Relaxed structures: Cd5SSe3Te

A uniaxial stress strained Cd5SSe3Te along [11-20]. Positive strain is tensile. Indices refer to the conventional cell of the ordered crystal (R3m). The atoms and the rest of the lattice relaxed, so that the only stress is the imposed one.

Cd5SSe3Te (R3m), relaxed in PBE0+SOC (our DFT code):
{"group": "R3m", "cell": {"a": 4.359, "c": 53.518}, "sites": [["Cd", "3a", 0, 0, 0.1997], ["Cd", "3a", 0, 0, 0.3977], ["Cd", "3a", 0, 0, 0.599], ["Cd", "3a", 0, 0, 0.8056], ["Cd", "3a", 0, 0, 0.9983], ["S", "3a", 0, 0, 0.853], ["Se", "3a", 0, 0, 0.048], ["Se", "3a", 0, 0, 0.2494], ["Se", "3a", 0, 0, 0.6487], ["Te", "3a", 0, 0, 0.4506]]}

Cd5SSe3Te (R3m), relaxed in LDA (SIESTA):
{"group": "R3m", "cell": {"a": 4.251, "c": 52.275}, "sites": [["Cd", "3a", 0, 0, 0.0018], ["Cd", "3a", 0, 0, 0.1939], ["Cd", "3a", 0, 0, 0.401], ["Cd", "3a", 0, 0, 0.6024], ["Cd", "3a", 0, 0, 0.8005], ["S", "3a", 0, 0, 0.1466], ["Se", "3a", 0, 0, 0.3514], ["Se", "3a", 0, 0, 0.7507], ["Se", "3a", 0, 0, 0.9521], ["Te", "3a", 0, 0, 0.5495]]}

Cd5SSe3Te (R3m), -2.4% uniaxial strain along [11-20], relaxed in r2SCAN (our DFT code):
{"group": "Cm", "cell": {"a": 7.634, "b": 4.254, "c": 18.138, "beta": 99.01}, "sites": [["Cd", "2a", 0.0972, 0.5, 0.7974], ["Cd", "2a", 0.1995, 0, 0.5993], ["Cd", "2a", 0.3038, 0.5, 0.4175], ["Cd", "2a", 0.3961, 0, 0.1937], ["Cd", "2a", 0.4966, 0.5, 0.9953], ["S", "2a", 0.3555, 0.5, 0.5589], ["Se", "2a", 0.0491, 0, 0.1434], ["Se", "2a", 0.1499, 0.5, 0.9455], ["Se", "2a", 0.2506, 0, 0.7477], ["Te", "2a", 0.4518, 0, 0.3513]]}

Cd5SSe3Te (R3m), -2.4% uniaxial strain along [11-20], relaxed in PBEsol (our DFT code):
{"group": "Cm", "cell": {"a": 7.564, "b": 4.215, "c": 17.99, "beta": 98.99}, "sites": [["Cd", "2a", 0.0971, 0.5, 0.7974], ["Cd", "2a", 0.1995, 0, 0.5992], ["Cd", "2a", 0.3036, 0.5, 0.4179], ["Cd", "2a", 0.3961, 0, 0.1936], ["Cd", "2a", 0.4965, 0.5, 0.9953], ["S", "2a", 0.3556, 0.5, 0.5589], ["Se", "2a", 0.0493, 0, 0.1435], ["Se", "2a", 0.1499, 0.5, 0.9455], ["Se", "2a", 0.2505, 0, 0.7475], ["Te", "2a", 0.4517, 0, 0.3512]]}

Cd5SSe3Te (R3m), -2.4% uniaxial strain along [11-20], relaxed in HSE06 (our DFT code):
{"group": "Cm", "cell": {"a": 7.64, "b": 4.259, "c": 18.169, "beta": 98.94}, "sites": [["Cd", "2a", 0.0973, 0.5, 0.7975], ["Cd", "2a", 0.1996, 0, 0.5994], ["Cd", "2a", 0.3037, 0.5, 0.4171], ["Cd", "2a", 0.3961, 0, 0.1938], ["Cd", "2a", 0.4967, 0.5, 0.9955], ["S", "2a", 0.3552, 0.5, 0.5585], ["Se", "2a", 0.0492, 0, 0.1436], ["Se", "2a", 0.1499, 0.5, 0.9456], ["Se", "2a", 0.2505, 0, 0.7477], ["Te", "2a", 0.4519, 0, 0.3513]]}

Cd5SSe3Te (R3m), -2.4% uniaxial strain along [11-20], relaxed in PBE0+SOC (our DFT code):
{"group": "Cm", "cell": {"a": 7.631, "b": 4.254, "c": 18.154, "beta": 98.94}, "sites": [["Cd", "2a", 0.0973, 0.5, 0.7975], ["Cd", "2a", 0.1996, 0, 0.5994], ["Cd", "2a", 0.3038, 0.5, 0.4173], ["Cd", "2a", 0.3961, 0, 0.1938], ["Cd", "2a", 0.4966, 0.5, 0.9954], ["S", "2a", 0.3552, 0.5, 0.5585], ["Se", "2a", 0.0491, 0, 0.1435], ["Se", "2a", 0.1499, 0.5, 0.9456], ["Se", "2a", 0.2505, 0, 0.7477], ["Te", "2a", 0.4519, 0, 0.3513]]}

Cd5SSe3Te (R3m), -2.4% uniaxial strain along [11-20], relaxed in LDA (SIESTA):
{"group": "Cm", "cell": {"a": 7.456, "b": 4.149, "c": 17.754, "beta": 99.16}, "sites": [["Cd", "2a", 0.0037, 0, 0.0048], ["Cd", "2a", 0.1051, 0.5, 0.8068], ["Cd", "2a", 0.1956, 0, 0.5812], ["Cd", "2a", 0.3, 0.5, 0.401], ["Cd", "2a", 0.4029, 0, 0.2026], ["S", "2a", 0.1434, 0, 0.4405], ["Se", "2a", 0.2494, 0.5, 0.2526], ["Se", "2a", 0.3502, 0, 0.0546], ["Se", "2a", 0.4516, 0.5, 0.8567], ["Te", "2a", 0.048, 0.5, 0.6492]]}

Cd5SSe3Te (R3m), -1.2% uniaxial strain along [11-20], relaxed in r2SCAN (our DFT code):
{"group": "Cm", "cell": {"a": 7.592, "b": 4.307, "c": 18.067, "beta": 98.54}, "sites": [["Cd", "2a", 0.0981, 0.5, 0.7971], ["Cd", "2a", 0.1996, 0, 0.5991], ["Cd", "2a", 0.3047, 0.5, 0.4173], ["Cd", "2a", 0.3969, 0, 0.1934], ["Cd", "2a", 0.4974, 0.5, 0.995], ["S", "2a", 0.3543, 0.5, 0.5592], ["Se", "2a", 0.0485, 0, 0.1436], ["Se", "2a", 0.1493, 0.5, 0.9457], ["Se", "2a", 0.25, 0, 0.748], ["Te", "2a", 0.4512, 0, 0.3515]]}

Cd5SSe3Te (R3m), -1.2% uniaxial strain along [11-20], relaxed in PBEsol (our DFT code):
{"group": "Cm", "cell": {"a": 7.524, "b": 4.267, "c": 17.916, "beta": 98.53}, "sites": [["Cd", "2a", 0.0026, 0, 0.005], ["Cd", "2a", 0.1031, 0.5, 0.8066], ["Cd", "2a", 0.1954, 0, 0.5824], ["Cd", "2a", 0.3004, 0.5, 0.4011], ["Cd", "2a", 0.402, 0, 0.2029], ["S", "2a", 0.1456, 0, 0.4408], ["Se", "2a", 0.2501, 0.5, 0.2522], ["Se", "2a", 0.3507, 0, 0.0543], ["Se", "2a", 0.4514, 0.5, 0.8562], ["Te", "2a", 0.0488, 0.5, 0.6486]]}

Cd5SSe3Te (R3m), -1.2% uniaxial strain along [11-20], relaxed in HSE06 (our DFT code):
{"group": "Cm", "cell": {"a": 7.599, "b": 4.312, "c": 18.101, "beta": 98.5}, "sites": [["Cd", "2a", 0.0025, 0, 0.0048], ["Cd", "2a", 0.103, 0.5, 0.8064], ["Cd", "2a", 0.1954, 0, 0.5831], ["Cd", "2a", 0.3003, 0.5, 0.4008], ["Cd", "2a", 0.4018, 0, 0.2027], ["S", "2a", 0.1459, 0, 0.4413], ["Se", "2a", 0.25, 0.5, 0.2521], ["Se", "2a", 0.3507, 0, 0.0542], ["Se", "2a", 0.4514, 0.5, 0.8562], ["Te", "2a", 0.0488, 0.5, 0.6484]]}

Cd5SSe3Te (R3m), -1.2% uniaxial strain along [11-20], relaxed in PBE0+SOC (our DFT code):
{"group": "Cm", "cell": {"a": 7.591, "b": 4.306, "c": 18.085, "beta": 98.5}, "sites": [["Cd", "2a", 0.0982, 0.5, 0.7973], ["Cd", "2a", 0.1997, 0, 0.5992], ["Cd", "2a", 0.3047, 0.5, 0.417], ["Cd", "2a", 0.3969, 0, 0.1935], ["Cd", "2a", 0.4975, 0.5, 0.9952], ["S", "2a", 0.3541, 0.5, 0.5588], ["Se", "2a", 0.0486, 0, 0.1438], ["Se", "2a", 0.1493, 0.5, 0.9458], ["Se", "2a", 0.25, 0, 0.7479], ["Te", "2a", 0.4512, 0, 0.3515]]}

Cd5SSe3Te (R3m), -1.2% uniaxial strain along [11-20], relaxed in LDA (SIESTA):
{"group": "Cm", "cell": {"a": 7.411, "b": 4.2, "c": 17.677, "beta": 98.62}, "sites": [["Cd", "2a", 0.0028, 0, 0.0051], ["Cd", "2a", 0.1036, 0.5, 0.8071], ["Cd", "2a", 0.1948, 0, 0.5815], ["Cd", "2a", 0.3002, 0.5, 0.4013], ["Cd", "2a", 0.4022, 0, 0.2029], ["S", "2a", 0.145, 0, 0.4402], ["Se", "2a", 0.2503, 0.5, 0.2523], ["Se", "2a", 0.3508, 0, 0.0544], ["Se", "2a", 0.4517, 0.5, 0.8565], ["Te", "2a", 0.0487, 0.5, 0.6489]]}

Cd5SSe3Te (R3m), +1.2% uniaxial strain along [11-20], relaxed in r2SCAN (our DFT code):
{"group": "Cm", "cell": {"a": 7.506, "b": 4.411, "c": 17.923, "beta": 97.5}, "sites": [["Cd", "2a", 0.0999, 0.5, 0.7967], ["Cd", "2a", 0.1996, 0, 0.5987], ["Cd", "2a", 0.3066, 0.5, 0.4168], ["Cd", "2a", 0.3985, 0, 0.1928], ["Cd", "2a", 0.4991, 0.5, 0.9945], ["S", "2a", 0.3519, 0.5, 0.5596], ["Se", "2a", 0.0474, 0, 0.1441], ["Se", "2a", 0.1481, 0.5, 0.9462], ["Se", "2a", 0.2489, 0, 0.7485], ["Te", "2a", 0.45, 0, 0.352]]}

Cd5SSe3Te (R3m), +1.2% uniaxial strain along [11-20], relaxed in PBEsol (our DFT code):
{"group": "Cm", "cell": {"a": 7.435, "b": 4.371, "c": 17.772, "beta": 97.51}, "sites": [["Cd", "2a", 0.0999, 0.5, 0.7966], ["Cd", "2a", 0.1996, 0, 0.5985], ["Cd", "2a", 0.3068, 0.5, 0.417], ["Cd", "2a", 0.3985, 0, 0.193], ["Cd", "2a", 0.4991, 0.5, 0.9946], ["S", "2a", 0.3519, 0.5, 0.5596], ["Se", "2a", 0.0474, 0, 0.1442], ["Se", "2a", 0.148, 0.5, 0.9462], ["Se", "2a", 0.2488, 0, 0.7483], ["Te", "2a", 0.4499, 0, 0.352]]}

Cd5SSe3Te (R3m), +1.2% uniaxial strain along [11-20], relaxed in HSE06 (our DFT code):
{"group": "Cm", "cell": {"a": 7.517, "b": 4.416, "c": 17.962, "beta": 97.54}, "sites": [["Cd", "2a", 0.0999, 0.5, 0.7968], ["Cd", "2a", 0.1996, 0, 0.5988], ["Cd", "2a", 0.3065, 0.5, 0.4164], ["Cd", "2a", 0.3985, 0, 0.193], ["Cd", "2a", 0.4991, 0.5, 0.9947], ["S", "2a", 0.3519, 0.5, 0.5591], ["Se", "2a", 0.0475, 0, 0.1442], ["Se", "2a", 0.1481, 0.5, 0.9463], ["Se", "2a", 0.2489, 0, 0.7484], ["Te", "2a", 0.45, 0, 0.3521]]}

Cd5SSe3Te (R3m), +1.2% uniaxial strain along [11-20], relaxed in PBE0+SOC (our DFT code):
{"group": "Cm", "cell": {"a": 7.508, "b": 4.411, "c": 17.946, "beta": 97.54}, "sites": [["Cd", "2a", 0.0999, 0.5, 0.7968], ["Cd", "2a", 0.1996, 0, 0.5988], ["Cd", "2a", 0.3065, 0.5, 0.4165], ["Cd", "2a", 0.3985, 0, 0.193], ["Cd", "2a", 0.4991, 0.5, 0.9947], ["S", "2a", 0.3519, 0.5, 0.5592], ["Se", "2a", 0.0474, 0, 0.1442], ["Se", "2a", 0.1481, 0.5, 0.9463], ["Se", "2a", 0.2489, 0, 0.7484], ["Te", "2a", 0.45, 0, 0.352]]}

Cd5SSe3Te (R3m), +1.2% uniaxial strain along [11-20], relaxed in LDA (SIESTA):
{"group": "Cm", "cell": {"a": 7.311, "b": 4.302, "c": 17.522, "beta": 97.35}, "sites": [["Cd", "2a", 0.0006, 0, 0.0056], ["Cd", "2a", 0.1013, 0.5, 0.8076], ["Cd", "2a", 0.1931, 0, 0.5819], ["Cd", "2a", 0.301, 0.5, 0.4017], ["Cd", "2a", 0.3998, 0, 0.2034], ["S", "2a", 0.1485, 0, 0.4396], ["Se", "2a", 0.2511, 0.5, 0.2518], ["Se", "2a", 0.3518, 0, 0.0539], ["Se", "2a", 0.4525, 0.5, 0.8561], ["Te", "2a", 0.0504, 0.5, 0.6484]]}

Cd5SSe3Te (R3m), +2.4% uniaxial strain along [11-20], relaxed in r2SCAN (our DFT code):
{"group": "Cm", "cell": {"a": 7.461, "b": 4.464, "c": 17.849, "beta": 96.94}, "sites": [["Cd", "2a", 0.1008, 0.5, 0.7964], ["Cd", "2a", 0.1995, 0, 0.5986], ["Cd", "2a", 0.3076, 0.5, 0.4166], ["Cd", "2a", 0.3993, 0, 0.1926], ["Cd", "2a", 0.4999, 0.5, 0.9942], ["S", "2a", 0.3507, 0.5, 0.5599], ["Se", "2a", 0.0468, 0, 0.1443], ["Se", "2a", 0.1475, 0.5, 0.9465], ["Se", "2a", 0.2484, 0, 0.7487], ["Te", "2a", 0.4495, 0, 0.3523]]}

Cd5SSe3Te (R3m), +2.4% uniaxial strain along [11-20], relaxed in PBEsol (our DFT code):
{"group": "Cm", "cell": {"a": 7.39, "b": 4.422, "c": 17.702, "beta": 96.95}, "sites": [["Cd", "2a", 0.1009, 0.5, 0.7964], ["Cd", "2a", 0.1996, 0, 0.5984], ["Cd", "2a", 0.3078, 0.5, 0.4169], ["Cd", "2a", 0.3993, 0, 0.1927], ["Cd", "2a", 0.4999, 0.5, 0.9943], ["S", "2a", 0.3508, 0.5, 0.5598], ["Se", "2a", 0.0467, 0, 0.1444], ["Se", "2a", 0.1474, 0.5, 0.9464], ["Se", "2a", 0.2484, 0, 0.7486], ["Te", "2a", 0.4493, 0, 0.3522]]}

Cd5SSe3Te (R3m), +2.4% uniaxial strain along [11-20], relaxed in HSE06 (our DFT code):
{"group": "Cm", "cell": {"a": 7.475, "b": 4.469, "c": 17.892, "beta": 97.02}, "sites": [["Cd", "2a", 0.1007, 0.5, 0.7966], ["Cd", "2a", 0.1995, 0, 0.5987], ["Cd", "2a", 0.3074, 0.5, 0.4162], ["Cd", "2a", 0.3993, 0, 0.1928], ["Cd", "2a", 0.4999, 0.5, 0.9945], ["S", "2a", 0.3508, 0.5, 0.5593], ["Se", "2a", 0.0469, 0, 0.1444], ["Se", "2a", 0.1476, 0.5, 0.9465], ["Se", "2a", 0.2484, 0, 0.7487], ["Te", "2a", 0.4495, 0, 0.3523]]}

Cd5SSe3Te (R3m), +2.4% uniaxial strain along [11-20], relaxed in PBE0+SOC (our DFT code):
{"group": "Cm", "cell": {"a": 7.466, "b": 4.463, "c": 17.876, "beta": 97.02}, "sites": [["Cd", "2a", 0.1007, 0.5, 0.7966], ["Cd", "2a", 0.1995, 0, 0.5987], ["Cd", "2a", 0.3075, 0.5, 0.4163], ["Cd", "2a", 0.3993, 0, 0.1927], ["Cd", "2a", 0.4999, 0.5, 0.9945], ["S", "2a", 0.3508, 0.5, 0.5594], ["Se", "2a", 0.0469, 0, 0.1444], ["Se", "2a", 0.1476, 0.5, 0.9465], ["Se", "2a", 0.2483, 0, 0.7487], ["Te", "2a", 0.4495, 0, 0.3523]]}

Cd5SSe3Te (R3m), +2.4% uniaxial strain along [11-20], relaxed in LDA (SIESTA):
{"group": "Cm", "cell": {"a": 7.26, "b": 4.353, "c": 17.447, "beta": 96.65}, "sites": [["Cd", "2a", 0.1005, 0.5, 0.8079], ["Cd", "2a", 0.1919, 0, 0.582], ["Cd", "2a", 0.3011, 0.5, 0.4019], ["Cd", "2a", 0.3988, 0, 0.2036], ["Cd", "2a", 0.4999, 0.5, 0.0059], ["S", "2a", 0.1499, 0, 0.4393], ["Se", "2a", 0.2515, 0.5, 0.2516], ["Se", "2a", 0.3526, 0, 0.0537], ["Se", "2a", 0.4531, 0.5, 0.8559], ["Te", "2a", 0.0507, 0.5, 0.6482]]}

Cd5SSe3Te (R3m), +2.4% uniaxial strain along [11-20], other dimensions held, relaxed in r2SCAN (our DFT code):
{"group": "Cm", "cell": {"a": 7.55, "b": 4.464, "c": 17.996, "beta": 98.04}, "sites": [["Cd", "2a", 0.1, 0.5, 0.8074], ["Cd", "2a", 0.1937, 0, 0.5836], ["Cd", "2a", 0.3, 0.5, 0.4013], ["Cd", "2a", 0.3993, 0, 0.2035], ["Cd", "2a", 0.4999, 0.5, 0.0057], ["S", "2a", 0.1488, 0, 0.4405], ["Se", "2a", 0.2516, 0.5, 0.2512], ["Se", "2a", 0.3522, 0, 0.0535], ["Se", "2a", 0.4526, 0.5, 0.8557], ["Te", "2a", 0.0519, 0.5, 0.6476]]}

Cd5SSe3Te (R3m), +2.4% uniaxial strain along [11-20], other dimensions held, relaxed in PBEsol (our DFT code):
{"group": "Cm", "cell": {"a": 7.48, "b": 4.422, "c": 17.841, "beta": 98.03}, "sites": [["Cd", "2a", 0.1, 0.5, 0.8073], ["Cd", "2a", 0.1935, 0, 0.5834], ["Cd", "2a", 0.3, 0.5, 0.4015], ["Cd", "2a", 0.3992, 0, 0.2035], ["Cd", "2a", 0.4999, 0.5, 0.0056], ["S", "2a", 0.1487, 0, 0.4405], ["Se", "2a", 0.2517, 0.5, 0.2514], ["Se", "2a", 0.3523, 0, 0.0535], ["Se", "2a", 0.4526, 0.5, 0.8555], ["Te", "2a", 0.0521, 0.5, 0.6477]]}

Cd5SSe3Te (R3m), +2.4% uniaxial strain along [11-20], other dimensions held, relaxed in HSE06 (our DFT code):
{"group": "Cm", "cell": {"a": 7.559, "b": 4.469, "c": 18.032, "beta": 98.03}, "sites": [["Cd", "2a", 0, 0, 0.0054], ["Cd", "2a", 0.1003, 0.5, 0.8071], ["Cd", "2a", 0.1935, 0, 0.584], ["Cd", "2a", 0.3, 0.5, 0.4012], ["Cd", "2a", 0.3994, 0, 0.2033], ["S", "2a", 0.1487, 0, 0.441], ["Se", "2a", 0.2516, 0.5, 0.2513], ["Se", "2a", 0.3523, 0, 0.0535], ["Se", "2a", 0.4527, 0.5, 0.8555], ["Te", "2a", 0.0516, 0.5, 0.6476]]}

Cd5SSe3Te (R3m), +2.4% uniaxial strain along [11-20], other dimensions held, relaxed in PBE0+SOC (our DFT code):
{"group": "Cm", "cell": {"a": 7.55, "b": 4.463, "c": 18.016, "beta": 98.03}, "sites": [["Cd", "2a", 0, 0, 0.0054], ["Cd", "2a", 0.1003, 0.5, 0.8072], ["Cd", "2a", 0.1935, 0, 0.5839], ["Cd", "2a", 0.3, 0.5, 0.4012], ["Cd", "2a", 0.3994, 0, 0.2033], ["S", "2a", 0.1487, 0, 0.4409], ["Se", "2a", 0.2516, 0.5, 0.2513], ["Se", "2a", 0.3523, 0, 0.0535], ["Se", "2a", 0.4527, 0.5, 0.8556], ["Te", "2a", 0.0516, 0.5, 0.6476]]}

Cd5SSe3Te (R3m), +2.4% uniaxial strain along [11-20], other dimensions held, relaxed in LDA (SIESTA):
{"group": "Cm", "cell": {"a": 7.362, "b": 4.353, "c": 17.597, "beta": 98.02}, "sites": [["Cd", "2a", 0.0994, 0.5, 0.8078], ["Cd", "2a", 0.1943, 0, 0.5823], ["Cd", "2a", 0.2995, 0.5, 0.4019], ["Cd", "2a", 0.3989, 0, 0.2036], ["Cd", "2a", 0.4997, 0.5, 0.0059], ["S", "2a", 0.1484, 0, 0.4397], ["Se", "2a", 0.2517, 0.5, 0.2515], ["Se", "2a", 0.3524, 0, 0.0536], ["Se", "2a", 0.4523, 0.5, 0.8558], ["Te", "2a", 0.0535, 0.5, 0.6479]]}
